Relaxed structures: AuCuAl2Se4

Shear strain was applied to AuCuAl2Se4 between [100] and [001]. The strain is the decrease of the right angle between them, in hundredths of a radian. Only the atoms relaxed in the strained cells.

AuCuAl2Se4 (I-4), relaxed in rev-vdW-DF2 (CP2K):
{"group": "I-4", "cell": {"a": 5.775, "c": 11.234}, "sites": [["Al", "2b", 0, 0, 0.5], ["Al", "2c", 0, 0.5, 0.25], ["Au", "2d", 0, 0.5, 0.75], ["Cu", "2a", 0, 0, 0], ["Se", "8g", 0.2351, 0.2634, 0.3812]]}

AuCuAl2Se4 (I-4), +1.12% shear strain between [100] and [001], relaxed in HSE06 (our DFT code):
8
Lattice="-2.8484 5.5495 -2.88 2.9117 5.5813 2.88 2.8484 -5.5495 -2.88" pbc="T T T"
Se 1.372 1.328 -4.219
Al 0.016 2.784 -2.879
Se 1.363 4.231 -1.513
Se 1.552 -1.309 -1.381
Cu 5.745 0.032 -0.006
Au 2.899 2.797 0.048
Al 0.042 5.566 -0.008
Se 1.538 6.913 1.318

AuCuAl2Se4 (I-4), +1.12% shear strain between [100] and [001], relaxed in PBEsol (our DFT code):
8
Lattice="-2.8095 5.5607 -2.8408 2.872 5.5925 2.8408 2.8095 -5.5607 -2.8408" pbc="T T T"
Se 1.334 1.311 -4.207
Al 0.018 2.788 -2.839
Se 1.398 4.249 -1.511
Se 1.494 -1.302 -1.352
Al 0.051 5.577 -0.012
Au 2.846 2.806 0.067
Se 1.523 6.926 1.349
Cu 2.856 5.592 2.823

AuCuAl2Se4 (I-4), +1.12% shear strain between [100] and [001], relaxed in r2SCAN (our DFT code):
8
Lattice="-2.8352 5.5519 -2.8667 2.8982 5.5836 2.8667 2.8352 -5.5519 -2.8667" pbc="T T T"
Se 1.335 1.295 -4.223
Al 0.022 2.78 -2.868
Se 1.39 4.228 -1.523
Se 1.555 -1.286 -1.365
Al 0.059 5.569 -0.03
Au 2.879 2.808 0.129
Se 1.522 6.928 1.32
Cu 2.861 5.581 2.827

AuCuAl2Se4 (I-4), +1.12% shear strain between [100] and [001], relaxed in rev-vdW-DF2 (CP2K):
8
Lattice="-2.8559 5.6016 -2.8877 2.9194 5.6336 2.8877 2.8559 -5.6016 -2.8877" pbc="T T T"
Se 1.339 1.304 -4.268
Al 0.027 2.808 -2.888
Se 1.419 4.258 -1.524
Se 1.562 -1.294 -1.373
Cu 5.725 0.023 -0.049
Al 0.061 5.623 -0.036
Au 2.906 2.828 0.135
Se 1.527 7.001 1.34

AuCuAl2Se4 (I-4), +2.25% shear strain between [100] and [001], relaxed in HSE06 (our DFT code):
8
Lattice="-2.8164 5.5335 -2.88 2.9436 5.5973 2.88 2.8164 -5.5335 -2.88" pbc="T T T"
Se 1.373 1.326 -4.23
Al 0.031 2.782 -2.878
Se 1.395 4.227 -1.522
Se 1.554 -1.29 -1.388
Cu 5.731 0.064 -0.011
Al 0.085 5.565 -0.015
Au 2.915 2.816 0.094
Se 1.569 6.93 1.308

AuCuAl2Se4 (I-4), +2.25% shear strain between [100] and [001], relaxed in PBEsol (our DFT code):
8
Lattice="-2.778 5.5446 -2.8408 2.9035 5.6085 2.8408 2.778 -5.5446 -2.8408" pbc="T T T"
Se 1.329 1.301 -4.217
Al 0.036 2.784 -2.837
Se 1.438 4.242 -1.521
Se 1.504 -1.282 -1.362
Al 0.101 5.577 -0.025
Au 2.852 2.83 0.132
Se 1.546 6.952 1.341
Cu 2.872 5.606 2.805

AuCuAl2Se4 (I-4), +2.25% shear strain between [100] and [001], relaxed in r2SCAN (our DFT code):
8
Lattice="-2.8034 5.5359 -2.8667 2.93 5.5997 2.8667 2.8034 -5.5359 -2.8667" pbc="T T T"
Se 1.304 1.251 -4.257
Al 0.05 2.766 -2.869
Se 1.458 4.195 -1.536
Se 1.608 -1.245 -1.381
Al 0.134 5.579 -0.081
Au 2.867 2.865 0.339
Se 1.52 6.98 1.301
Cu 2.842 5.576 2.751

AuCuAl2Se4 (I-4), +2.25% shear strain between [100] and [001], relaxed in rev-vdW-DF2 (CP2K):
8
Lattice="-2.8239 5.5854 -2.8877 2.9514 5.6498 2.8877 2.8239 -5.5854 -2.8877" pbc="T T T"
Se 1.341 1.304 -4.277
Al 0.039 2.805 -2.886
Se 1.447 4.258 -1.536
Se 1.565 -1.28 -1.388
Al 0.108 5.63 -0.041
Au 2.907 2.857 0.174
Se 1.561 7.017 1.34
Cu 2.903 5.626 2.839

AuCuAl2Se4 (I-4), +3.38% shear strain between [100] and [001], relaxed in HSE06 (our DFT code):
8
Lattice="-2.7845 5.5175 -2.88 2.9756 5.6133 2.88 2.7845 -5.5175 -2.88" pbc="T T T"
Se 1.375 1.321 -4.239
Al 0.048 2.777 -2.874
Se 1.43 4.226 -1.533
Se 1.558 -1.276 -1.397
Cu 5.724 0.095 -0.022
Al 0.131 5.564 -0.021
Au 2.919 2.845 0.142
Se 1.598 6.949 1.303

AuCuAl2Se4 (I-4), +3.38% shear strain between [100] and [001], relaxed in PBEsol (our DFT code):
8
Lattice="-2.7465 5.5286 -2.8408 2.935 5.6246 2.8408 2.7465 -5.5286 -2.8408" pbc="T T T"
Se 1.325 1.293 -4.228
Al 0.053 2.782 -2.834
Se 1.476 4.237 -1.53
Se 1.512 -1.263 -1.372
Al 0.149 5.578 -0.036
Au 2.859 2.852 0.194
Se 1.57 6.976 1.334
Cu 2.889 5.62 2.791

AuCuAl2Se4 (I-4), +3.38% shear strain between [100] and [001], relaxed in r2SCAN (our DFT code):
8
Lattice="-2.7716 5.5198 -2.8667 2.9618 5.6157 2.8667 2.7716 -5.5198 -2.8667" pbc="T T T"
Se 1.286 1.239 -4.287
Al 0.069 2.764 -2.872
Se 1.503 4.175 -1.54
Se 1.632 -1.208 -1.395
Al 0.187 5.592 -0.12
Au 2.89 2.889 0.482
Se 1.54 7.007 1.28
Cu 2.836 5.572 2.717

AuCuAl2Se4 (I-4), +3.38% shear strain between [100] and [001], relaxed in rev-vdW-DF2 (CP2K):
8
Lattice="-2.7919 5.5692 -2.8877 2.9835 5.6659 2.8877 2.7919 -5.5692 -2.8877" pbc="T T T"
Se 1.339 1.298 -4.288
Al 0.053 2.801 -2.885
Se 1.485 4.251 -1.547
Se 1.571 -1.261 -1.397
Cu 5.715 0.074 -0.056
Al 0.156 5.629 -0.053
Au 2.917 2.882 0.231
Se 1.586 7.038 1.332
